Crystal record: Sc4Pd2CuIn (R-3m)

The starting structure is a calculated one from the Alexandria database (agm004798317).

How was it computed?
Our DFT code relaxed the cell in r2SCAN, with our DFT code's soft PAW datasets, plane waves to 500 eV, Gaussian smearing of 0.1 eV. That geometry also served for the hybrid HSE06 (our DFT code). A copy was also relaxed with PBEsol (our DFT code) and the machine-learned potential MACE-MPA-0.

Computing times, on virtual CPUs of a shared AMD EPYC server
Method | k-points | One run
r2SCAN (our DFT code) | 9×9×9 | 83 s on 1 CPU
r2SCAN (VASP) | 9×9×9 | not given
PBEsol (our DFT code) | 9×9×9 | 58 s on 1 CPU
HSE06 (our DFT code) | 9×9×9 | 43 s on 16 CPUs
HSE12 (our DFT code) | 9×9×9 | 50 s on 16 CPUs
MACE-MPA-0 | n/a | under 1 s on 1 CPU
One run is the wall time to compute the 8-atom cell from scratch, at fixed geometry with those k-points, plus any analysis of its bands, orbitals and charges, which differs between methods.

HSE06 tends to make a metal's bands too wide and its moments too large, so a GGA is often nearer to measurement. The density of states is a broadened average over interpolated bands, and can be 20% or more from the value at the Fermi level itself.

Where are the atoms?
The crystal is trigonal (R-3m). Its primitive cell in fractional coordinates:
a, b, c = 4.735, 4.735, 8.191 Å; α, β, γ = 106.8°, 106.8°, 60°
Sc 0.1174 0.1174 0.3522
Sc 0.8826 0.8826 0.6478
Sc 0.3689 0.3689 0.1066
Sc 0.6311 0.6311 0.8934
Cu 0 0 0
Pd 0.2449 0.2449 0.7347
Pd 0.7551 0.7551 0.2653
In 0.5 0.5 0.5

What does the calculation predict?
Formation energy (eV/atom): r2SCAN gives −0.658, PBEsol gives −0.621, MACE-MPA-0 gives −0.604
Volume per atom (Å³): r2SCAN gives 18.74, PBEsol gives 18.25, MACE-MPA-0 gives 19.15
Bulk modulus (GPa): PBEsol gives 104, MACE-MPA-0 gives 77
Density of states at E_F (states/eV per atom): r2SCAN gives 0.58, HSE06 gives 0.50, PBEsol gives 0.64
Shear modulus (GPa): PBEsol gives 37, MACE-MPA-0 gives 31
Debye temperature from elasticity (K): PBEsol gives 302, MACE-MPA-0 gives 280

It has no band gap in r2SCAN. It has none in HSE06 or HSE12 either.

What is known of its stability?
At 0 K, PBEsol finds no imaginary vibration at the zone centre, though MACE-MPA-0 finds it unstable, with imaginary vibration at the zone centre (down to 29i cm⁻¹).